Computed properties of VNbO2Se2 (Cmmm)

The starting structure is that of VO2 (P4_2/mnm), with half of the V replaced by Nb and half of the O replaced by Se in one ordered arrangement.

VASP relaxed the cell in PBEsol, with PBE PAW potentials (O, V_sv, Se, Nb_sv), a 520 eV cutoff, Gaussian smearing of 0.1 eV. That geometry also served for r2SCAN (VASP). A copy was also relaxed with the machine-learned potential MACE-MPA-0.

Computing times, on virtual CPUs of a shared server
Method | k-points | One run
PBEsol (VASP) | 6×6×6 | 3.5 min on 16 CPUs
r2SCAN (VASP) | 6×6×6 | 9.2 min on 16 CPUs
HSE06 (VASP) | 3×3×3 | 57 min on 16 CPUs
MACE-MPA-0 | n/a | under 1 s on 1 CPU
One run is the wall time to compute the 12-atom cell from scratch, at fixed geometry with those k-points, plus any analysis of its bands, orbitals and charges, which differs between methods.

A machine-learned potential finds that this structure, once disturbed, distorts and gains at least 37 meV per atom. The density of states is a broadened average over interpolated bands, and can be 20% or more from the value at the Fermi level itself. Bulk VNbO2Se2 was computed with one antiparallel order, which can lower its symmetry. At its relaxed geometry under PBEsol, the parallel order ends about 40 meV per magnetic atom higher, and no other order was tried.

The crystal is orthorhombic (Cmmm). Its 12-atom cell in fractional coordinates:
a, b, c = 6.322, 6.352, 6.352 Å; α, β, γ = 118.05°, 60.16°, 119.84°
O 0.25 0.1931 0.1931
O 0.25 0.8069 0.8069
O 0.75 0.1931 0.1931
O 0.75 0.8069 0.8069
V 0.25 0.5 0.5
V 0.75 0.5 0.5
Se 0.789 0.289 0.711
Se 0.211 0.711 0.289
Se 0.289 0.289 0.711
Se 0.711 0.711 0.289
Nb 0 0 0
Nb 0.5 0 0

At 0 K, MACE-MPA-0 finds it unstable, with imaginary vibration at the zone centre (down to 182i cm⁻¹).

Property | Method and value
Formation energy (eV/atom) | PBEsol gives −1.500
Volume per atom (Å³) | PBEsol gives 15.27, MACE-MPA-0 gives 17.04
Density of states within 0.4 eV of E_F (states/eV per atom) | PBEsol gives 0.60, r2SCAN gives 0.48

It has no band gap in PBEsol, and the states at the Fermi level are mainly V d and Nb d.